Relaxed structures: V2O3

The amount of Hf in V2O3 was varied, by putting it in place of one V atom in cells of 20 and 10 atoms. In each cell the atoms and the lattice relaxed.

Hf substituting for V in V2O3 (R-3c), 12.5% Hf, spin-polarized, relaxed in PBEsol (VASP):
20
Lattice="4.2502 -2.4539 0.0188 0 4.9077 0 2.7916 0 9.4808" pbc="T T T"
V 0.708 1.227 0.09
O 2.148 0.446 1.179
O 3.555 2.82 1.185
O 0.657 2.868 1.172
V 2.115 3.681 2.204
V 3.531 1.227 2.413
O 3.396 -0.395 3.524
O 4.997 1.925 3.531
O 2.187 2.151 3.519
Hf 4.938 -1.227 4.567
V 2.103 3.681 4.897
O 4.945 0.347 5.978
O 2.038 0.429 5.966
O 3.563 2.906 5.972
V 3.511 1.227 7.039
V 4.926 -1.227 7.322
O 3.509 -0.368 8.342
O 4.884 2.028 8.348
O 6.372 -0.433 8.355
V 6.334 1.227 9.391
